Computed properties of Mg3Sn2ZnO6 (P4mm)

The starting structure is that of SnO (P4/nmm), with 1/2 of the Sn replaced by Mg and 1/6 of the Sn replaced by Zn in one ordered arrangement.

Method
HSE06+D3: hybrid DFT (VASP), gave the structure
r2SCAN+D3(BJ): meta-GGA DFT (VASP), relaxed for itself
MACE-MPA-0+D3(BJ): machine-learned potential, relaxed for itself

Computing times, on virtual CPUs of a shared Intel Xeon server
Method | k-points | One run
HSE06+D3 (VASP) | 5×5×2 | 10 min on 16 CPUs
r2SCAN+D3(BJ) (VASP) | 7×7×2 | 7.1 min on 2 CPUs
r2SCAN (VASP) | 7×7×2 | 9.4 min on 1 CPU
DD-r2SCANH (VASP) | 4×4×1 | 2.8 min on 6 CPUs
MACE-MPA-0+D3(BJ) | n/a | under 1 s on 1 CPU
One run is the wall time to compute the 12-atom cell from scratch, at fixed geometry with those k-points, plus any analysis of its bands, orbitals and charges, which differs between methods. One run of DD-r2SCANH (VASP) leaves out the run for its permittivity. Semilocal runs correct the energies, forces and stresses of HSE06+D3 (VASP) for a coarse k-mesh, and a single run's time leaves them out.

A machine-learned potential finds that this structure, once disturbed, distorts and gains at least 135 meV per atom. HSE06+D3 (VASP): In tests on layered crystals, this functional mostly had a layer's own lattice within 1%, but put the layers 2 to 3% too far apart. The HSE06+D3 k-mesh is coarse, which can put its gap about 0.05 eV off.

Structure
Tetragonal, P4mm (No. 99), with a = 3.892 Å, c = 12.927 Å
O 2c (0, 1/2, 0.9863), 2c (0, 1/2, 0.3299), 2c (0, 1/2, 0.7016)
Mg 1a (0, 0, 0.9958), 1a (0, 0, 0.3647), 1b (1/2, 1/2, 0.9926)
Zn 1a (0, 0, 0.7427)
Sn 1b (1/2, 1/2, 0.2488), 1b (1/2, 1/2, 0.6197)

Properties
Band gap (eV): HSE06+D3 gives 2.41, r2SCAN+D3(BJ) gives 1.86
Formation energy (eV/atom): r2SCAN+D3(BJ) gives −1.937, MACE-MPA-0+D3(BJ) gives −1.908
Volume per atom (Å³): HSE06+D3 gives 16.32, r2SCAN+D3(BJ) gives 15.67, MACE-MPA-0+D3(BJ) gives 15.65
Harmonic-mean electron mass (m_e): r2SCAN+D3(BJ) gives 0.343
Harmonic-mean hole mass (m_e): r2SCAN+D3(BJ) gives 2.01

In HSE06+D3 the gap is indirect. The hybrid DD-r2SCANH in the program VASP disagrees on the band gap, giving 3.21 eV.

Stability
At 0 K, MACE-MPA-0+D3(BJ) finds it unstable, with imaginary vibration at the zone centre (down to 138i cm⁻¹).